Relaxed structures from a DFT study of In on Y's site in Y3Al5O12 (Ia-3d)

They can include metastable forms and reference structures, such as a clean host or a free molecule. Learned potentials proposed many of the starting structures, and made any amorphous part.

A periodic cell (Al40InO96Y23, charge -1, atomic moments summing to 0.8 μB), relaxed in r2SCAN:
160
Lattice="0 0 -12.0104 0 12.0104 0 12.0104 0 0" pbc="T T T"
Y 2.992 1.491 -11.985
Y 9.009 4.504 -12.006
Y 2.999 7.504 -12.005
Al 9.002 7.507 -12.009
Y 9.015 10.51 -12.003
O 5.417 1.791 -11.653
O 0.597 7.784 -11.659
O 6.61 4.218 -11.644
O 11.396 10.213 -11.639
O 1.777 11.633 -11.525
O 7.799 0.369 -11.409
O 4.221 5.635 -11.42
O 10.219 6.377 -11.405
O 9.596 2.645 -10.8
O 2.399 3.385 -10.802
O 8.395 8.637 -10.795
O 3.617 9.379 -10.805
Y 0.011 2.977 -10.499
Al 5.998 3.004 -10.51
Y 5.998 9.015 -10.508
Al 12.002 8.988 -10.514
O 11.568 0.64 -10.272
O 0.37 5.411 -10.223
O 6.377 6.607 -10.228
O 5.642 11.408 -10.224
O 3.446 1.263 -9.649
O 8.633 4.792 -9.613
O 2.655 7.202 -9.628
O 9.371 10.794 -9.611
O 7.214 2.4 -9.378
O 4.798 3.632 -9.375
O 10.779 8.399 -9.378
O 1.225 9.494 -9.384
Al 4.49 0 -9.008
Y 7.506 -0.001 -9.009
Al 10.523 0 -9.008
Al 3.004 3.006 -9.009
Al 9.003 3.001 -9.01
Al 1.509 6.005 -9.008
Y 4.508 6.005 -9.008
Al 7.503 6.005 -9.008
Y 10.511 6.005 -9.008
Al 3.004 9.004 -9.007
Al 9.003 9.008 -9.006
In 1.501 12.009 -9.01
O 1.225 2.517 -8.632
O 10.779 3.612 -8.637
O 4.798 8.378 -8.64
O 7.214 9.61 -8.639
O 9.371 1.216 -8.406
O 2.655 4.808 -8.388
O 8.633 7.217 -8.402
O 3.445 10.746 -8.367
O 5.642 0.601 -7.792
O 6.377 5.403 -7.788
O 0.37 6.599 -7.793
O 11.567 11.369 -7.745
Y 5.998 2.994 -7.509
Al 12.002 3.022 -7.502
Y 0.011 9.033 -7.516
Al 5.999 9.005 -7.506
O 3.617 2.631 -7.211
O 8.395 3.372 -7.221
O 2.399 8.625 -7.214
O 9.596 9.365 -7.216
O 10.219 5.634 -6.61
O 4.221 6.376 -6.595
O 7.799 11.64 -6.608
O 1.777 0.376 -6.49
O 11.396 1.797 -6.377
O 0.596 4.226 -6.357
O 6.61 7.792 -6.372
O 5.417 10.218 -6.363
Al -0.001 -0.001 -6.002
Al 3.011 1.505 -5.986
Y 9.015 1.499 -6.013
Y 2.999 4.506 -6.011
Al 9.003 4.502 -6.008
Al -0.001 6.009 -6.005
Al 6.006 6.005 -6.004
Al 3.005 7.509 -5.995
Y 9.009 7.506 -6.009
Y 2.992 10.519 -6.03
Al 9.014 10.508 -6.003
Al 6.01 12.008 -6.006
O 6.618 1.787 -5.635
O 5.404 4.216 -5.635
O 11.402 7.788 -5.642
O 0.603 10.216 -5.623
O 4.234 0.371 -5.396
O 7.792 5.635 -5.398
O 1.789 6.376 -5.393
O 10.215 11.643 -5.376
O 2.406 2.65 -4.782
O 9.609 3.373 -4.791
O 3.611 8.645 -4.786
O 8.403 9.374 -4.789
Y 0.003 2.997 -4.502
Al 6.01 3 -4.505
Y 6.004 9.012 -4.503
Al 12.008 8.997 -4.506
O 0.348 0.62 -4.2
O 11.637 5.404 -4.216
O 5.639 6.61 -4.215
O 6.379 11.405 -4.216
O 8.636 1.219 -3.605
O 3.375 4.792 -3.604
O 9.374 7.218 -3.609
O 2.632 10.796 -3.597
O 4.794 2.398 -3.374
O 7.221 3.61 -3.373
O 1.213 8.395 -3.374
O 10.791 9.598 -3.373
Al 1.493 0 -3.003
Y 4.503 0 -3.002
Al 7.509 -0.001 -3.003
Y 10.505 0 -3.002
Al 3.003 3.002 -2.999
Al 9.007 3.004 -3.003
Y 1.501 6.004 -3.003
Al 4.506 6.005 -3.003
Y 7.506 6.005 -3.004
Al 10.506 6.005 -3.003
Al 3.003 9.008 -3.006
Al 9.007 9.006 -3.003
O 10.791 2.413 -2.632
O 1.214 3.615 -2.632
O 7.221 8.4 -2.633
O 4.794 9.613 -2.631
O 2.632 1.214 -2.408
O 9.373 4.792 -2.398
O 3.375 7.218 -2.402
O 8.636 10.79 -2.4
O 6.379 0.605 -1.79
O 5.639 5.399 -1.79
O 11.637 6.606 -1.789
O 0.348 11.39 -1.806
Y 6.004 2.998 -1.502
Al 12.008 3.013 -1.499
Y 0.003 9.013 -1.504
Al 6.01 9.009 -1.501
O 8.403 2.636 -1.216
O 3.611 3.365 -1.219
O 9.609 8.636 -1.214
O 2.406 9.36 -1.223
O 10.215 0.367 -0.63
O 1.789 5.634 -0.613
O 7.791 6.374 -0.608
O 4.234 11.64 -0.609
O 0.603 1.794 -0.383
O 11.402 4.222 -0.363
O 5.404 7.793 -0.371
O 6.618 10.223 -0.371
Al 6.009 0.002 0.001
Al 12.009 0.001 -0.004
Al 9.014 1.501 -0.002
Al 3.005 4.501 -0.01
Al -0.001 6.001 0
Al 6.006 6.005 -0.002
Al 3.011 10.505 -0.02

A periodic cell (Al20InO48Y11, charge -1, net moment 1 μB), relaxed in HSE06:
80
Lattice="6.0052 6.0052 -6.0052 6.0052 6.0052 6.0052 6.0052 -6.0052 -6.0052" pbc="T T T"
O 11.579 0.643 -10.26
Al 10.529 0.004 -9.001
O 13.241 2.522 -8.628
O 9.376 1.217 -8.407
Al 12.013 3.027 -7.495
O 8.414 3.355 -7.219
O 7.812 -0.362 -6.609
O 6.615 -4.207 -6.374
O 11.405 1.806 -6.367
O 12.619 4.226 -6.348
Al 9.022 -1.501 -6.006
Al 6.016 -0.003 -5.999
Y 9.014 1.501 -6.003
Al 9.02 4.502 -6.021
Y 15.019 4.506 -5.997
O 6.614 1.787 -5.65
O 7.791 5.634 -5.513
O 10.222 -0.361 -5.385
O 13.818 6.375 -5.39
O 8.413 -2.622 -4.792
O 14.42 2.657 -4.778
O 9.626 3.374 -4.799
Y 6.025 -3.024 -4.485
Al 6.008 2.985 -4.502
Y 12.019 3.01 -4.496
O 6.383 -0.589 -4.205
O 12.363 0.62 -4.193
O 11.655 5.413 -4.21
O 8.669 1.201 -3.613
O 15.382 4.796 -3.591
O 9.456 7.268 -3.639
O 4.789 2.399 -3.362
O 7.236 3.494 -3.37
O 13.22 8.402 -3.364
Al 3.006 -2.999 -3.003
Y 4.51 0.004 -2.997
Al 7.524 0.004 -2.997
Y 10.517 0.003 -2.997
Al 3.006 3.006 -2.99
Al 9.018 3.004 -2.996
In 7.517 6.011 -3
Al 10.503 6.01 -2.997
Y 13.516 6.009 -2.995
O 4.789 -2.391 -2.629
O 10.812 2.392 -2.632
O 13.22 3.616 -2.63
O 8.669 -1.193 -2.38
O 2.639 1.212 -2.401
O 9.455 4.75 -2.355
O 6.383 0.597 -1.789
O 11.655 6.604 -1.783
O 5.576 5.368 -1.739
Y 6.021 3.028 -1.505
Al 12.012 3.013 -1.491
Y 12.017 9.007 -1.497
O 8.412 2.633 -1.201
O 3.598 3.352 -1.203
O 9.628 8.643 -1.195
O 4.233 -0.364 -0.603
O 10.22 0.368 -0.608
O 7.792 6.383 -0.479
O 11.43 4.215 -0.338
Al 0.005 0.004 0.003
Al 6.016 0.01 0.006
Y 2.998 1.493 0.033
Al 9.021 1.51 0.013
Y 9.006 4.523 -0.017
Al 6.012 6.01 0.009
Al 9.02 7.516 0.027
O 5.424 1.797 0.351
O 6.616 4.214 0.381
O 11.406 10.212 0.376
O 10.239 6.378 0.615
O 9.604 2.661 1.215
Al 6.006 2.999 1.502
O 8.644 4.8 2.415
O 4.807 3.621 2.643
Al 3.012 3.008 3.009
Al 7.504 6.009 3.009
O 6.358 5.392 4.206

A periodic cell (Al20InO48Y11, charge +1, net moment 1 μB), relaxed in HSE06:
80
Lattice="6.0052 6.0052 -6.0052 6.0052 6.0052 6.0052 6.0052 -6.0052 -6.0052" pbc="T T T"
O 11.716 0.647 -10.185
Al 9.006 -2.998 -9.002
Al 10.553 -0.015 -9.023
Al 9.014 2.999 -9.009
O 13.235 2.444 -8.625
O 9.404 1.194 -8.407
Al 11.998 3.02 -7.501
O 8.409 3.37 -7.213
O 7.79 -0.371 -6.623
O 6.629 -4.212 -6.362
O 11.422 1.77 -6.4
O 12.613 4.221 -6.367
Y 9.019 1.502 -6.062
Al 9.007 -1.498 -6.013
Al 9.016 4.494 -5.98
Y 15.009 4.515 -5.991
Al 6.031 6.002 -5.969
Al 11.997 6 -5.991
O 6.576 1.755 -5.704
O 10.225 -0.351 -5.43
O 13.797 6.379 -5.402
O 7.796 5.606 -5.349
O 8.402 -2.618 -4.793
O 14.419 2.648 -4.792
O 9.658 3.341 -4.797
Al 5.906 2.903 -4.577
Y 6 -2.979 -4.509
Y 12.036 2.993 -4.52
O 6.354 -0.6 -4.222
O 12.373 0.602 -4.208
O 11.62 5.393 -4.214
O 8.566 1.265 -3.607
O 15.395 4.799 -3.609
O 9.327 7.242 -3.596
O 7.293 3.248 -3.476
O 4.78 2.385 -3.354
O 13.224 8.4 -3.362
Al 9.018 -2.956 -3.009
Y 4.481 -0.017 -2.993
Al 7.467 -0.007 -2.995
Y 10.539 0.003 -2.97
Al 9.107 3.025 -2.986
Al 10.463 6.003 -3.027
Y 13.505 6.003 -3.004
In 7.51 6.243 -2.91
O 4.79 -2.39 -2.637
O 10.819 2.398 -2.631
O 13.229 3.609 -2.645
O 9.223 4.837 -2.464
O 8.655 -1.167 -2.413
O 2.63 1.214 -2.391
O 5.774 5.338 -1.886
O 6.353 0.605 -1.778
O 11.605 6.583 -1.816
Y 5.996 2.962 -1.472
Al 12.038 3.001 -1.497
Y 12.015 9.02 -1.52
O 8.433 2.648 -1.216
O 3.623 3.372 -1.212
O 9.619 8.672 -1.216
O 4.201 -0.36 -0.594
O 10.238 0.369 -0.573
O 7.791 6.412 -0.608
O 11.381 4.209 -0.389
Y 2.98 1.501 0.006
Al 9.015 1.509 0.01
Y 8.98 4.521 0.012
Al 6.023 6.006 0.006
Al 11.989 5.989 -0.033
Al 9.019 7.529 -0.005
O 5.395 1.795 0.379
O 6.61 4.215 0.36
O 11.412 10.218 0.391
O 10.209 6.375 0.6
O 9.613 2.647 1.217
Al 6.01 3.009 1.506
O 8.628 4.79 2.397
O 4.799 3.63 2.632
Al 7.506 6.007 3.01
O 6.37 5.406 4.229

A periodic cell (Al20InO48Y11, charge -1, net moment 1 μB), relaxed in DD-RSH-CAM:
80
Lattice="6.0052 6.0052 -6.0052 6.0052 6.0052 6.0052 6.0052 -6.0052 -6.0052" pbc="T T T"
O 11.589 0.626 -10.255
Al 10.53 0.004 -9.002
O 13.236 2.547 -8.63
O 9.375 1.213 -8.42
Al 12.013 3.032 -7.493
O 8.428 3.349 -7.217
O 7.815 -0.359 -6.595
O 6.602 -4.202 -6.37
O 11.423 1.809 -6.365
O 12.606 4.224 -6.341
Al 9.02 -1.5 -6.005
Al 6.016 -0.003 -6
Y 9.021 1.5 -5.998
Al 9.019 4.501 -6.024
Y 15.026 4.515 -6
O 6.6 1.788 -5.657
O 7.797 5.637 -5.537
O 10.221 -0.361 -5.399
O 13.819 6.373 -5.403
O 8.426 -2.628 -4.796
O 14.433 2.664 -4.781
O 9.61 3.373 -4.801
Y 6.018 -3.022 -4.486
Al 6.008 2.982 -4.505
Y 12.012 3.006 -4.492
O 6.381 -0.573 -4.204
O 12.361 0.606 -4.189
O 11.658 5.428 -4.205
O 8.671 1.197 -3.599
O 15.38 4.799 -3.578
O 9.445 7.263 -3.621
O 4.79 2.413 -3.363
O 7.231 3.47 -3.369
O 13.218 8.415 -3.359
Al 3.007 -3.001 -3.003
Al 9.014 -2.995 -2.997
Y 4.511 0.004 -2.996
Al 7.522 0.004 -2.996
Y 10.515 0.004 -2.997
Al 3.007 3.008 -2.99
Al 9.014 3.003 -2.996
In 7.514 6.008 -3
Al 10.503 6.01 -2.997
Y 13.52 6.009 -2.997
O 4.79 -2.405 -2.63
O 10.812 2.406 -2.632
O 13.218 3.602 -2.634
O 8.671 -1.189 -2.394
O 2.641 1.211 -2.419
O 9.445 4.756 -2.373
O 6.38 0.581 -1.789
O 11.658 6.59 -1.788
O 5.584 5.386 -1.744
Y 6.018 3.029 -1.507
Al 12.012 3.012 -1.493
Y 12.012 9.012 -1.5
O 8.426 2.635 -1.197
O 3.584 3.354 -1.202
O 9.609 8.646 -1.191
O 4.232 -0.363 -0.587
O 10.222 0.368 -0.594
O 7.797 6.38 -0.453
O 11.444 4.214 -0.341
Al 0.008 0.004 0.002
Al 6.016 0.01 0.008
Y 3.005 1.493 0.029
Al 9.02 1.507 0.012
Y 9.009 4.519 -0.016
Al 6.014 6.009 0.01
Al 9.019 7.517 0.031
O 5.439 1.799 0.354
O 6.602 4.209 0.377
O 11.423 10.209 0.372
O 10.238 6.375 0.6
O 9.589 2.659 1.214
Al 6.007 3.001 1.506
O 8.647 4.801 2.431
O 4.807 3.607 2.645
Al 7.505 6.009 3.009
O 6.356 5.407 4.202

A periodic cell (Al20InO48Y11, charge +1, net moment 1 μB), relaxed in DD-RSH-CAM:
80
Lattice="6.0052 6.0052 -6.0052 6.0052 6.0052 6.0052 6.0052 -6.0052 -6.0052" pbc="T T T"
O 11.735 0.625 -10.18
Al 9.001 -3 -9
Al 10.556 -0.015 -9.025
Al 9.017 2.994 -9.008
O 13.227 2.461 -8.617
O 9.406 1.19 -8.421
Al 11.991 3.025 -7.495
O 8.43 3.352 -7.21
O 7.793 -0.366 -6.603
O 6.617 -4.204 -6.363
O 11.435 1.775 -6.391
O 12.597 4.22 -6.361
Al 9.006 -1.502 -6.012
Y 9.023 1.494 -6.037
Al 9.02 4.494 -5.993
Y 15.006 4.526 -6.002
Al 6.037 6.004 -5.98
Al 12.001 6.004 -5.995
O 6.547 1.761 -5.698
O 10.231 -0.363 -5.455
O 7.797 5.606 -5.413
O 13.799 6.382 -5.418
O 8.419 -2.627 -4.792
O 14.434 2.653 -4.795
O 9.644 3.346 -4.801
Al 5.859 2.904 -4.596
Y 6.007 -2.979 -4.512
Y 12.033 2.998 -4.513
O 6.357 -0.581 -4.213
O 12.371 0.585 -4.208
O 11.623 5.413 -4.216
O 8.617 1.244 -3.589
O 15.401 4.797 -3.595
O 9.32 7.234 -3.575
O 7.261 3.286 -3.489
O 13.223 8.412 -3.36
O 4.78 2.399 -3.349
Al 9.02 -2.956 -3.005
Y 4.489 -0.023 -2.986
Al 7.491 0.01 -3.003
Y 10.516 0.006 -2.983
Al 9.115 2.998 -2.992
Al 10.458 5.992 -3.026
Y 13.509 6.003 -3.003
In 7.511 6.289 -2.856
O 4.794 -2.403 -2.642
O 10.826 2.427 -2.631
O 13.232 3.599 -2.642
O 9.213 4.825 -2.485
O 8.653 -1.178 -2.419
O 2.631 1.209 -2.409
O 5.776 5.356 -1.881
O 6.361 0.604 -1.788
O 11.606 6.559 -1.818
Y 5.977 2.961 -1.456
Al 12.039 3.008 -1.494
Y 12.022 9.022 -1.526
O 8.438 2.653 -1.22
O 3.606 3.365 -1.209
O 9.606 8.669 -1.211
O 4.21 -0.36 -0.589
O 10.237 0.373 -0.559
O 7.795 6.409 -0.592
O 11.4 4.21 -0.378
Y 2.968 1.487 0.004
Al 9.014 1.511 0.003
Y 8.98 4.51 0.015
Al 6.021 6.006 0.012
Al 11.989 5.99 -0.029
Al 9.019 7.528 -0.002
O 5.407 1.8 0.378
O 6.602 4.212 0.361
O 11.409 10.218 0.377
O 10.203 6.37 0.589
O 9.6 2.646 1.213
Al 6.013 3.006 1.507
O 8.633 4.789 2.414
O 4.802 3.609 2.635
Al 7.506 6.003 3.01
O 6.359 5.413 4.215

A periodic cell (Al20InO48Y11, charge +2), relaxed in HSE06:
80
Lattice="6.0052 6.0052 -6.0052 6.0052 6.0052 6.0052 6.0052 -6.0052 -6.0052" pbc="T T T"
O 11.721 0.591 -10.221
Al 9.035 -2.968 -9.015
Al 10.554 -0.018 -9.022
O 13.216 2.433 -8.614
O 9.412 1.198 -8.423
Al 11.978 3.007 -7.491
O 8.445 3.325 -7.208
O 7.792 -0.359 -6.619
O 11.427 1.754 -6.385
O 12.569 4.217 -6.356
O 6.682 -4.301 -6.334
Al 8.998 -1.484 -5.996
Y 9.019 1.458 -6.03
Al 9.125 4.356 -5.974
Y 14.949 4.519 -6.05
Al 11.984 6 -5.973
O 6.57 1.803 -5.684
O 10.231 -0.372 -5.399
O 13.761 6.393 -5.415
O 7.704 5.019 -5.014
O 8.395 -2.625 -4.795
O 14.455 2.655 -4.793
O 9.764 3.267 -4.773
Al 5.889 3.037 -4.655
Y 6.009 -2.995 -4.496
Y 12.077 2.961 -4.49
O 6.377 -0.586 -4.219
O 12.388 0.595 -4.191
O 11.627 5.401 -4.21
O 7.307 4.005 -3.996
O 8.61 1.277 -3.58
O 15.397 4.801 -3.609
O 9.278 7.184 -3.65
O 13.227 8.397 -3.365
O 4.906 2.48 -3.343
Al 8.997 -2.971 -3.009
Y 4.503 -0.023 -3.03
Al 7.485 0.033 -2.992
Y 10.509 0 -3.006
Al 9.184 2.99 -2.996
Al 10.466 5.993 -3.022
Y 13.512 6.004 -3.005
Al 15.02 8.995 -3.013
In 7.506 6.236 -2.775
O 4.79 -2.384 -2.643
O 10.861 2.373 -2.586
O 13.263 3.595 -2.616
O 8.631 -1.185 -2.41
O 2.688 1.24 -2.411
O 9.297 4.795 -2.414
O 6.321 0.594 -1.766
O 5.735 5.361 -1.825
O 11.607 6.593 -1.807
Al 12.085 2.969 -1.467
Y 12 8.985 -1.545
Y 5.982 2.978 -1.432
O 8.333 2.677 -1.3
O 9.592 8.629 -1.252
O 3.635 3.383 -1.192
O 10.159 0.419 -0.632
O 7.803 6.402 -0.573
O 4.104 -0.338 -0.526
O 11.431 4.181 -0.361
Al 11.837 0.008 -0.015
Al 8.934 1.537 -0.036
Y 3.025 1.573 -0.027
Y 9.006 4.517 0.006
Al 6.017 6.001 0.029
Al 12.005 5.998 -0.015
Al 9.041 7.525 0.003
O 11.253 10.242 0.261
O 5.374 1.813 0.377
O 6.62 4.214 0.374
O 10.225 6.368 0.617
O 9.588 2.643 1.176
Al 6.016 3.014 1.515
O 8.637 4.79 2.414
O 4.784 3.611 2.629
Al 7.529 6.019 3.032
O 6.404 5.43 4.275

A periodic cell (Al20InO48Y11), relaxed in HSE06:
80
Lattice="6.0052 6.0052 -6.0052 6.0052 6.0052 6.0052 6.0052 -6.0052 -6.0052" pbc="T T T"
O 11.713 0.6 -10.201
Al 10.543 -0.001 -9.011
Al 14.999 3 -9.003
O 13.222 2.415 -8.632
O 9.392 1.204 -8.411
Al 12.007 3.004 -7.503
O 8.41 3.358 -7.222
O 7.795 -0.366 -6.616
O 6.613 -4.214 -6.375
O 11.404 1.791 -6.369
O 12.611 4.215 -6.364
Al 9.009 -1.503 -6.012
Y 9.011 1.497 -6.011
Al 9.014 4.496 -6.01
Y 15.017 4.508 -6.005
Al 6.023 5.996 -6.005
O 6.606 1.788 -5.652
O 10.23 -0.369 -5.422
O 7.799 5.625 -5.42
O 13.8 6.37 -5.4
O 8.405 -2.635 -4.797
O 14.416 2.645 -4.795
O 9.617 3.362 -4.797
Y 6.019 -3.003 -4.503
Al 6.002 3 -4.514
Y 12.01 3.005 -4.503
O 6.373 -0.604 -4.218
O 12.374 0.607 -4.213
O 11.629 5.405 -4.211
O 8.647 1.206 -3.614
O 15.398 4.799 -3.606
O 9.309 7.195 -3.607
O 4.796 2.395 -3.371
O 7.217 3.591 -3.384
O 13.226 8.399 -3.37
Al 3.011 -3.007 -3.006
Y 4.505 0 -3.005
Al 7.507 0 -3.005
Y 10.51 -0.001 -3.005
Al 3.01 3.005 -3.005
Al 8.993 3.005 -3.014
In 7.509 6.005 -3.004
Al 10.478 6.004 -3.006
Y 13.513 6.004 -3.006
O 4.796 -2.396 -2.64
O 10.791 2.416 -2.637
O 13.226 3.61 -2.64
O 8.647 -1.207 -2.397
O 2.638 1.212 -2.402
O 9.309 4.813 -2.405
O 6.372 0.603 -1.793
O 5.706 5.404 -1.814
O 11.629 6.604 -1.8
Y 6.019 3.001 -1.509
Al 12.012 3.005 -1.503
Y 12.009 9.005 -1.508
O 8.404 2.634 -1.214
O 3.616 3.371 -1.217
O 9.617 8.646 -1.214
O 4.215 -0.367 -0.61
O 10.231 0.368 -0.588
O 7.8 6.383 -0.593
O 11.4 4.216 -0.373
Al 6 -0.001 0
Y 2.991 1.495 -0.004
Al 9.009 1.501 0.001
Y 8.997 4.506 -0.003
Al 6.022 6.013 -0.006
Al 12.005 6.004 -0.006
Al 9.014 7.513 -0.002
O 5.395 1.788 0.366
O 6.613 4.213 0.364
O 11.404 10.217 0.357
O 10.219 6.369 0.604
O 9.621 2.632 1.212
Al 6.008 2.998 1.497
O 8.643 4.791 2.396
O 4.787 3.587 2.631
Al 7.509 6.004 3
O 6.368 5.396 4.206

A periodic cell (Al20InO48Y11, charge -1, atomic moments summing to 0.9 μB), relaxed in HSE06:
80
Lattice="6.0052 6.0052 -6.0052 6.0052 6.0052 6.0052 6.0052 -6.0052 -6.0052" pbc="T T T"
O 11.577 0.644 -10.261
Al 10.528 0.004 -9.001
O 13.242 2.523 -8.628
O 9.375 1.217 -8.406
Al 12.013 3.027 -7.495
O 8.413 3.354 -7.219
O 7.812 -0.362 -6.61
O 6.615 -4.207 -6.374
O 11.404 1.806 -6.367
O 12.619 4.226 -6.348
Al 9.022 -1.501 -6.006
Al 6.016 -0.003 -5.999
Y 9.013 1.502 -6.003
Al 9.02 4.502 -6.021
Y 15.019 4.505 -5.996
O 6.614 1.787 -5.65
O 7.79 5.634 -5.513
O 10.222 -0.36 -5.384
O 13.818 6.374 -5.389
O 8.413 -2.622 -4.791
O 14.419 2.657 -4.778
O 9.628 3.374 -4.799
Y 6.025 -3.024 -4.485
Al 6.008 2.985 -4.502
Y 12.02 3.01 -4.497
O 6.383 -0.59 -4.205
O 12.363 0.621 -4.193
O 11.655 5.413 -4.211
O 8.67 1.201 -3.614
O 15.381 4.796 -3.592
O 9.457 7.27 -3.641
O 4.789 2.398 -3.362
O 7.237 3.494 -3.369
O 13.22 8.402 -3.363
Al 3.006 -2.999 -3.003
Y 4.51 0.004 -2.997
Al 7.524 0.004 -2.997
Y 10.517 0.003 -2.997
Al 3.006 3.006 -2.99
Al 9.018 3.003 -2.996
In 7.517 6.011 -3
Al 10.504 6.01 -2.997
Y 13.515 6.009 -2.995
O 4.788 -2.39 -2.629
O 10.813 2.391 -2.632
O 13.22 3.617 -2.631
O 8.67 -1.193 -2.38
O 2.639 1.212 -2.401
O 9.456 4.749 -2.354
O 6.383 0.597 -1.788
O 11.655 6.605 -1.783
O 5.574 5.366 -1.738
Y 6.021 3.028 -1.505
Al 12.012 3.014 -1.491
Y 12.017 9.007 -1.497
O 8.411 2.632 -1.201
O 3.599 3.352 -1.204
O 9.629 8.644 -1.195
O 4.233 -0.363 -0.603
O 10.22 0.367 -0.609
O 7.791 6.382 -0.478
O 11.43 4.216 -0.338
Al 0.005 0.003 0.002
Al 6.015 0.01 0.006
Y 2.998 1.493 0.033
Al 9.021 1.51 0.013
Y 9.006 4.522 -0.016
Al 6.011 6.01 0.009
Al 9.02 7.516 0.026
O 5.423 1.796 0.35
O 6.617 4.214 0.381
O 11.405 10.212 0.375
O 10.24 6.378 0.616
O 9.604 2.661 1.216
Al 6.006 2.999 1.502
O 8.644 4.8 2.415
O 4.807 3.622 2.644
Al 3.012 3.009 3.009
Al 7.504 6.009 3.009
O 6.357 5.391 4.206

A periodic cell (Al20InO48Y11, charge -2), relaxed in HSE06:
80
Lattice="6.0052 6.0052 -6.0052 6.0052 6.0052 6.0052 6.0052 -6.0052 -6.0052" pbc="T T T"
O 11.443 0.684 -10.332
Al 9.004 -2.998 -8.992
Al 10.526 0.004 -9.002
O 13.246 2.626 -8.634
O 9.364 1.222 -8.411
Al 12.013 3.045 -7.492
O 8.41 3.342 -7.223
O 7.823 -0.363 -6.614
O 6.612 -4.199 -6.383
O 11.406 1.812 -6.372
O 12.623 4.23 -6.333
Al 9.035 -1.501 -6.014
Al 6.024 -0.006 -5.999
Y 9.021 1.497 -5.999
Al 9.02 4.499 -6.037
Y 15.027 4.516 -5.999
O 6.618 1.783 -5.664
O 7.787 5.64 -5.617
O 10.211 -0.359 -5.35
O 13.828 6.377 -5.385
O 8.416 -2.615 -4.799
O 14.415 2.671 -4.775
O 9.628 3.379 -4.804
Y 6.018 -3.04 -4.482
Al 6.008 2.968 -4.506
Y 12.011 3.005 -4.488
O 6.388 -0.575 -4.204
O 12.352 0.63 -4.184
O 11.669 5.419 -4.215
O 9.589 7.338 -3.677
O 8.681 1.192 -3.622
O 15.369 4.791 -3.587
O 4.776 2.397 -3.37
O 7.241 3.388 -3.365
O 13.209 8.397 -3.363
Y 4.511 0.004 -2.997
Al 7.533 0.004 -2.996
Y 10.517 0.004 -2.996
Al 9.029 2.997 -2.986
In 7.513 6.008 -2.997
Al 10.508 6.009 -2.996
Y 13.52 6.009 -2.996
O 4.776 -2.39 -2.623
O 10.821 2.359 -2.633
O 13.21 3.621 -2.629
O 8.681 -1.185 -2.371
O 2.635 1.212 -2.417
O 9.588 4.68 -2.316
O 6.387 0.582 -1.789
O 11.669 6.599 -1.778
O 5.437 5.328 -1.666
Y 6.018 3.048 -1.512
Al 11.998 3.021 -1.492
Y 12.011 9.013 -1.503
O 8.416 2.623 -1.194
O 3.576 3.326 -1.201
O 9.627 8.639 -1.189
O 4.247 -0.371 -0.604
O 10.212 0.367 -0.642
O 7.786 6.377 -0.374
O 11.451 4.214 -0.313
Al 6.024 0.014 0.006
Al 12.005 0.014 -0.003
Y 3.003 1.487 0.046
Al 9.035 1.508 0.021
Y 9.009 4.525 -0.033
Al 5.999 5.999 0.016
Al 9.02 7.518 0.044
O 5.446 1.799 0.325
O 6.611 4.206 0.39
O 11.405 10.206 0.379
O 10.252 6.383 0.616
O 9.582 2.686 1.214
Al 5.993 2.991 1.504
O 8.64 4.801 2.429
O 4.816 3.654 2.646
Al 3.023 3.016 2.998
Al 9.003 3.006 2.998
Al 7.496 6.009 3.009
O 6.347 5.382 4.197

A periodic cell (Al20InO48Y11, charge +1, atomic moments summing to 0.9 μB), relaxed in HSE06:
80
Lattice="6.0052 6.0052 -6.0052 6.0052 6.0052 6.0052 6.0052 -6.0052 -6.0052" pbc="T T T"
O 11.715 0.643 -10.186
Al 9.005 -2.998 -9.001
Al 10.551 -0.014 -9.023
Al 9.015 2.999 -9.009
O 13.234 2.446 -8.624
O 9.404 1.195 -8.403
Al 11.997 3.021 -7.5
O 8.412 3.369 -7.213
O 7.79 -0.37 -6.626
O 6.629 -4.213 -6.364
O 11.421 1.77 -6.397
O 12.614 4.22 -6.364
Y 9.017 1.502 -6.056
Al 9.007 -1.497 -6.012
Al 9.015 4.494 -5.979
Y 15.009 4.524 -5.992
Al 6.032 6 -5.971
Al 11.997 6.001 -5.992
O 6.575 1.755 -5.708
O 10.226 -0.352 -5.427
O 7.793 5.606 -5.356
O 13.796 6.38 -5.4
O 8.403 -2.62 -4.793
O 14.419 2.649 -4.793
O 9.661 3.343 -4.796
Al 5.905 2.9 -4.578
Y 6.002 -2.981 -4.512
Y 12.035 2.994 -4.515
O 6.351 -0.602 -4.221
O 12.372 0.601 -4.207
O 11.622 5.393 -4.215
O 8.558 1.272 -3.61
O 15.396 4.797 -3.611
O 9.332 7.245 -3.599
O 7.293 3.247 -3.475
O 4.777 2.386 -3.356
O 13.225 8.4 -3.361
Al 9.019 -2.957 -3.009
Y 4.481 -0.014 -2.989
Al 7.465 -0.006 -2.995
Y 10.529 0.006 -2.97
Al 9.109 3.028 -2.984
Al 10.464 6.004 -3.028
Y 13.506 6.003 -3.006
In 7.515 6.242 -2.909
O 4.79 -2.389 -2.637
O 10.817 2.398 -2.631
O 13.229 3.611 -2.644
O 9.23 4.836 -2.461
O 8.652 -1.168 -2.414
O 2.629 1.215 -2.391
O 5.77 5.341 -1.883
O 6.351 0.604 -1.778
O 11.607 6.583 -1.817
Y 6.003 2.957 -1.479
Al 12.037 3.001 -1.498
Y 12.018 9.016 -1.52
O 8.436 2.65 -1.215
O 3.624 3.372 -1.211
O 9.619 8.675 -1.215
O 4.203 -0.362 -0.595
O 10.24 0.371 -0.575
O 7.792 6.41 -0.605
O 11.382 4.209 -0.389
Y 2.978 1.494 0.006
Al 9.015 1.508 0.01
Y 8.981 4.512 0.012
Al 6.022 6.007 0.007
Al 11.989 5.989 -0.033
Al 9.019 7.529 -0.006
O 5.394 1.797 0.378
O 6.61 4.217 0.359
O 11.409 10.217 0.389
O 10.207 6.373 0.6
O 9.616 2.644 1.22
Al 6.013 3.008 1.506
O 8.63 4.79 2.396
O 4.8 3.631 2.632
Al 7.508 6.006 3.011
O 6.365 5.404 4.224
